Trigonal ZrNbP2 from first principles

ZrNbP2 was built from ScNbP2 (R3m) by replacing Sc by Zr.

Our DFT code relaxed the cell in r2SCAN, with our DFT code's soft PAW datasets, plane waves to 500 eV, Gaussian smearing of 0.1 eV. A copy was also relaxed with the hybrid HSE06 (our DFT code).

Computing times, on virtual CPUs of a shared AMD EPYC server
Method | k-points | One run
r2SCAN (our DFT code) | 12×12×12 | 60 s on 1 CPU
SCAN (GPAW) | 12×12×12 | not given
HSE06 (our DFT code) | 10×10×10 | 37 s on 6 CPUs
One run is the wall time to compute the 4-atom cell from scratch, at fixed geometry with those k-points, plus any analysis of its bands, orbitals and charges, which differs between methods.

The formation energy's elemental references include orthorhombic P. The plasma energy is the unscreened one, from the bands' slopes on the Fermi surface, which was sampled on a fine grid of its own, and not on the k-mesh. It is not the plasmon's energy, which is shifted by transitions between bands. Among metals that have been measured, Drude fits to optical data mostly come within 10% of such values for simple and noble metals. They are up to about 40% lower for transition metals and their compounds, and lower still for strongly correlated ones. The mean over directions is a root mean square. The resistivity is only the part that phonons cause in a perfect, ordered crystal, by the Boltzmann equation with harmonic phonons and no thermal expansion. In tests, half of 74 compounds measured 1.1 to 2 times r2SCAN's value, or 1.2 to 2.1 times PBEsol's, in part from their defects. A quarter measured more, carbides often several times as much, and a few about a third less than was computed. The mean over directions is the inverse of the mean conductivity, and is near a polycrystal's value. HSE06 tends to make a metal's bands too wide and its moments too large, so a GGA is often nearer to measurement.

The crystal is trigonal (R3m). Its primitive cell in POSCAR format:
ZrNbP2
1.0
3.5845 0 0
-1.7923 -3.1043 0
0 2.0695 -6.243
P Zr Nb
2 1 1
Direct
0.4243 0.8485 0.2728
0.584 0.1681 0.7521
0 0.9999 0.9999
0.1766 0.3533 0.5299

Formation energy (eV/atom): r2SCAN gives −1.203, HSE06 gives −1.226
Volume per atom (Å³): r2SCAN gives 17.37, HSE06 gives 17.04
Resistivity from phonons at 300 K (mean over directions), in μΩ cm: r2SCAN gives 43.7
Drude plasma energy (mean over directions), in eV: r2SCAN gives 4.06

It has no band gap in r2SCAN, and the states at the Fermi level are mainly Zr d and Nb d. It has none in HSE06 either.

At 0 K, r2SCAN finds no imaginary vibration in a supercell of 256 atoms.